Relaxed structures: Ba3CrN3

In Ba3CrN3, one N atom in 12 was replaced by B, C or O. All runs used one cell of 28 atoms, in which the atoms and the lattice relaxed.

Ba3CrN3 (P63/m), relaxed in HSE06:
{"group": "P6_3/m", "cell": {"a": 8.428, "c": 5.373}, "sites": [["Ba", "6h", 0.0731, 0.3618, 0.25], ["Cr", "2d", "1/3", "2/3", 0.75], ["N", "6h", 0.1383, 0.4589, 0.75]]}

B substituting for N in Ba3CrN3 (P63/m), 1 in 12, spin-polarized, relaxed in r2SCAN:
28
Lattice="8.383 0.0875 0 -4.1156 7.1715 0 0 0 11.0206" pbc="T T T"
Ba 2.852 0.724 1.378
Ba 6.601 2.096 1.378
N 0.795 3.194 1.378
Ba 3.405 4.572 1.378
Cr 0.163 4.818 1.378
B -1.747 4.995 1.378
N 1.137 6.253 1.378
Ba 0.869 2.665 4.098
Ba 1.506 6.629 4.113
N 3.247 1.043 4.194
N 5.91 2.326 4.179
Cr 4.204 2.458 4.197
N 3.436 3.988 4.171
Ba -2.337 5.163 4.175
Ba 2.699 0.601 6.888
Ba 6.579 2.094 6.888
N 0.813 3.245 6.888
Ba 3.364 4.625 6.888
Cr 0.057 4.778 6.888
N -1.648 4.881 6.888
N 1.005 6.205 6.888
N 3.247 1.043 9.582
N 5.91 2.326 9.597
Cr 4.204 2.458 9.579
N 3.436 3.988 9.605
Ba -2.337 5.163 9.6
Ba 0.869 2.665 9.678
Ba 1.506 6.629 9.662

B substituting for N in Ba3CrN3 (P63/m), 1 in 12, spin-polarized, relaxed in PBEsol:
28
Lattice="8.2318 0.0718 0 -4.0537 7.0589 0 0 0 10.9021" pbc="T T T"
Ba 2.784 0.728 1.363
Ba 6.45 2.016 1.363
N 0.754 3.108 1.363
Ba 3.343 4.475 1.363
Cr 0.144 4.736 1.363
B -1.754 4.929 1.363
N 1.104 6.177 1.363
N 3.174 0.997 4.145
N 5.833 2.279 4.13
Cr 4.129 2.409 4.147
Ba 0.818 2.614 4.059
N 3.36 3.937 4.121
Ba -2.273 5.105 4.122
Ba 1.485 6.493 4.071
Ba 2.64 0.611 6.814
Ba 6.436 2.027 6.814
N 0.806 3.172 6.814
Ba 3.337 4.542 6.814
Cr 0.052 4.704 6.814
N -1.651 4.806 6.814
N 0.996 6.129 6.814
N 3.174 0.997 9.483
N 5.833 2.279 9.497
Cr 4.129 2.409 9.48
N 3.36 3.937 9.507
Ba -2.273 5.105 9.506
Ba 0.818 2.614 9.569
Ba 1.485 6.493 9.557

B substituting for N in Ba3CrN3 (P63/m), 1 in 12, spin-polarized, relaxed in HSE06:
28
Lattice="8.4313 0.1038 0 -4.126 7.227 0 0 0 10.9127" pbc="T T T"
Ba 2.901 0.703 1.364
Ba 6.675 2.174 1.364
N 0.801 3.233 1.364
Ba 3.413 4.617 1.364
Cr 0.169 4.852 1.364
B -1.728 5.036 1.364
N 1.149 6.277 1.364
N 5.929 2.351 4.142
Ba 0.931 2.718 4.054
N 3.473 4.012 4.135
Ba -2.358 5.153 4.129
Ba 1.481 6.719 4.065
N 3.28 1.085 4.162
Cr 4.234 2.489 4.161
Ba 2.736 0.577 6.82
Ba 6.641 2.167 6.82
N 0.809 3.294 6.82
Ba 3.343 4.668 6.82
Cr 0.059 4.819 6.82
N -1.634 4.924 6.82
N 1.004 6.236 6.82
N 3.28 1.085 9.479
N 5.929 2.351 9.499
Cr 4.234 2.489 9.479
N 3.473 4.012 9.506
Ba -2.358 5.153 9.512
Ba 0.931 2.718 9.587
Ba 1.481 6.719 9.575

C substituting for N in Ba3CrN3 (P63/m), 1 in 12, spin-polarized, relaxed in r2SCAN:
28
Lattice="8.3391 0.0263 0 -4.1467 7.2162 0 0 0 10.9312" pbc="T T T"
Ba 2.717 0.597 1.366
Ba 6.544 2.055 1.366
N 0.78 3.233 1.366
Ba 3.348 4.626 1.366
Cr 0.056 4.814 1.366
C -1.699 4.928 1.366
N 0.996 6.278 1.366
N 3.225 1.004 4.127
N 5.876 2.314 4.125
Cr 4.171 2.428 4.122
Ba 0.848 2.642 4.077
N 3.405 3.958 4.111
Ba -2.321 5.178 4.095
Ba 1.475 6.656 4.081
Ba 2.685 0.582 6.832
Ba 6.507 2.065 6.832
N 0.782 3.283 6.832
Ba 3.331 4.615 6.832
Cr 0.016 4.812 6.832
N -1.689 4.908 6.832
N 0.955 6.242 6.832
N 3.225 1.004 9.537
N 5.876 2.314 9.539
Cr 4.171 2.428 9.542
Ba 0.848 2.642 9.587
N 3.405 3.958 9.553
Ba -2.321 5.178 9.569
Ba 1.475 6.656 9.583

C substituting for N in Ba3CrN3 (P63/m), 1 in 12, spin-polarized, relaxed in PBEsol:
28
Lattice="8.1906 0.023 0 -4.0754 7.0905 0 0 0 10.8252" pbc="T T T"
Ba 2.665 0.616 1.353
Ba 6.396 1.996 1.353
N 0.759 3.145 1.353
Ba 3.31 4.527 1.353
Cr 0.054 4.728 1.353
C -1.699 4.849 1.353
N 0.988 6.189 1.353
Ba 0.8 2.594 4.044
Ba 1.464 6.51 4.048
N 3.154 0.962 4.082
N 5.801 2.27 4.08
Cr 4.098 2.384 4.078
N 3.333 3.912 4.067
Ba -2.26 5.115 4.057
Ba 2.624 0.601 6.766
Ba 6.372 2 6.766
N 0.781 3.202 6.766
Ba 3.307 4.532 6.766
Cr 0.016 4.728 6.766
N -1.687 4.824 6.766
N 0.952 6.158 6.766
N 3.154 0.962 9.449
N 5.801 2.27 9.452
Cr 4.098 2.384 9.454
Ba 0.8 2.594 9.487
N 3.333 3.912 9.464
Ba -2.26 5.115 9.474
Ba 1.464 6.51 9.484

C substituting for N in Ba3CrN3 (P63/m), 1 in 12, spin-polarized, relaxed in HSE06:
28
Lattice="8.4013 0.0275 0 -4.1769 7.2806 0 0 0 10.8087" pbc="T T T"
Ba 2.765 0.56 1.351
Ba 6.612 2.123 1.351
N 0.777 3.286 1.351
Ba 3.333 4.663 1.351
Cr 0.055 4.857 1.351
C -1.689 4.969 1.351
N 0.991 6.313 1.351
Ba 0.904 2.675 4.031
Ba 1.456 6.753 4.035
N 3.265 1.033 4.081
N 5.898 2.337 4.078
Cr 4.203 2.45 4.076
N 3.44 3.97 4.065
Ba -2.356 5.178 4.053
Ba 2.729 0.549 6.755
Ba 6.579 2.125 6.755
N 0.78 3.337 6.755
Ba 3.309 4.655 6.755
N -1.68 4.947 6.755
Cr 0.015 4.855 6.755
N 0.945 6.279 6.755
N 3.265 1.033 9.43
N 5.898 2.337 9.433
Cr 4.203 2.45 9.435
N 3.44 3.97 9.446
Ba 0.904 2.675 9.48
Ba -2.356 5.178 9.458
Ba 1.456 6.753 9.476

O substituting for N in Ba3CrN3 (P63/m), 1 in 12, spin-polarized, relaxed in r2SCAN:
28
Lattice="8.2828 -0.0218 0 -4.1603 7.2 0 0 0 10.9189" pbc="T T T"
Ba 2.635 0.562 1.365
Ba 6.426 2 1.365
N 0.73 3.265 1.365
Ba 3.313 4.593 1.365
Cr -0.025 4.796 1.365
O -1.888 4.905 1.365
N 0.88 6.244 1.365
N 3.21 0.952 4.085
N 5.855 2.286 4.086
Cr 4.147 2.382 4.088
Ba 0.825 2.586 4.104
N 3.38 3.911 4.089
Ba -2.288 5.178 4.066
Ba 1.484 6.597 4.093
Ba 2.659 0.569 6.824
Ba 6.449 1.996 6.824
N 0.768 3.27 6.824
Ba 3.328 4.593 6.824
Cr -0.004 4.797 6.824
N -1.711 4.892 6.824
N 0.931 6.23 6.824
Ba 0.825 2.586 9.545
N 3.21 0.952 9.564
N 5.855 2.286 9.563
Cr 4.147 2.382 9.561
N 3.38 3.911 9.56
Ba -2.288 5.178 9.583
Ba 1.484 6.597 9.555

O substituting for N in Ba3CrN3 (P63/m), 1 in 12, spin-polarized, relaxed in PBEsol:
28
Lattice="8.1393 -0.0187 0 -4.0858 7.0637 0 0 0 10.8216" pbc="T T T"
Ba 2.587 0.58 1.353
Ba 6.294 1.949 1.353
N 0.74 3.192 1.353
Ba 3.281 4.5 1.353
Cr -0.028 4.706 1.353
O -1.866 4.815 1.353
N 0.893 6.133 1.353
N 3.135 0.912 4.047
N 5.781 2.239 4.05
Ba -2.234 5.105 4.041
Cr 4.074 2.339 4.05
Ba 0.783 2.545 4.069
N 3.311 3.868 4.054
Ba 1.467 6.444 4.058
Ba 2.607 0.591 6.764
Ba 6.317 1.938 6.764
N 0.766 3.179 6.764
Ba 3.297 4.498 6.764
Cr -0.002 4.706 6.764
N -1.707 4.806 6.764
N 0.936 6.134 6.764
N 3.135 0.912 9.48
N 5.781 2.239 9.477
Cr 4.074 2.339 9.477
Ba 0.783 2.545 9.458
N 3.311 3.868 9.473
Ba -2.234 5.105 9.486
Ba 1.467 6.444 9.469

O substituting for N in Ba3CrN3 (P63/m), 1 in 12, spin-polarized, relaxed in HSE06:
28
Lattice="8.3553 -0.023 0 -4.1975 7.263 0 0 0 10.7855" pbc="T T T"
Ba 2.691 0.536 1.348
Ba 6.509 2.05 1.348
N 0.727 3.307 1.348
Ba 3.287 4.625 1.348
Cr -0.021 4.837 1.348
O -1.871 4.94 1.348
N 0.87 6.289 1.348
N 3.254 0.98 4.036
N 5.881 2.311 4.034
Cr 4.183 2.403 4.038
N 3.419 3.921 4.038
Ba -2.331 5.18 4.017
Ba 1.47 6.696 4.044
Ba 0.878 2.61 4.053
Ba 2.708 0.532 6.741
Ba 6.526 2.057 6.741
N 0.763 3.323 6.741
Ba 3.306 4.629 6.741
Cr -0.007 4.839 6.741
N -1.704 4.93 6.741
N 0.919 6.265 6.741
N 3.254 0.98 9.446
N 5.881 2.311 9.448
Cr 4.183 2.403 9.444
Ba 0.878 2.61 9.429
N 3.419 3.921 9.444
Ba 1.47 6.696 9.437
Ba -2.331 5.18 9.465
